Relaxed structures: InGa3SeS3

In InGa3SeS3, one Se atom in 4 was replaced by As or Bi. All runs used one cell of 32 atoms, in which the atoms and the lattice relaxed.

InGa3SeS3 (P3m1), relaxed in PBE+D3(BJ) (VASP):
{"group": "P3m1", "cell": {"a": 3.701, "c": 15.846}, "sites": [["Ga", "1a", 0, 0, 0.1712], ["Ga", "1a", 0, 0, 0.3259], ["Ga", "1c", "2/3", "1/3", 0.6674], ["In", "1c", "2/3", "1/3", 0.8326], ["S", "1a", 0, 0, 0.914], ["S", "1c", "2/3", "1/3", 0.1063], ["S", "1c", "2/3", "1/3", 0.3916], ["Se", "1a", 0, 0, 0.5909]]}

Bi substituting for Se in InGa3SeS3 (P3m1), 1 in 4, spin-polarized, relaxed in PBE+D3(BJ) (VASP):
{"group": "P3m1", "cell": {"a": 7.4, "c": 16.18}, "sites": [["Bi", "1a", 0, 0, 0.4362], ["Ga", "1a", 0, 0, 0.6807], ["Ga", "1a", 0, 0, 0.8319], ["Ga", "1b", "1/3", "2/3", 0.3271], ["Ga", "3d", 0.0009, 0.5005, 0.8309], ["Ga", "3d", 0.0021, 0.5011, 0.6793], ["Ga", "3d", 0.3227, 0.1613, 0.3242], ["In", "1b", "1/3", "2/3", 0.1649], ["In", "3d", 0.3343, 0.1671, 0.1624], ["S", "1a", 0, 0, 0.0828], ["S", "1b", "1/3", "2/3", 0.613], ["S", "1b", "1/3", "2/3", 0.8948], ["S", "3d", 0.0021, 0.5011, 0.083], ["S", "3d", 0.3337, 0.1669, 0.6154], ["S", "3d", 0.334, 0.167, 0.8944], ["Se", "3d", 0.5015, 0.003, 0.4001]]}
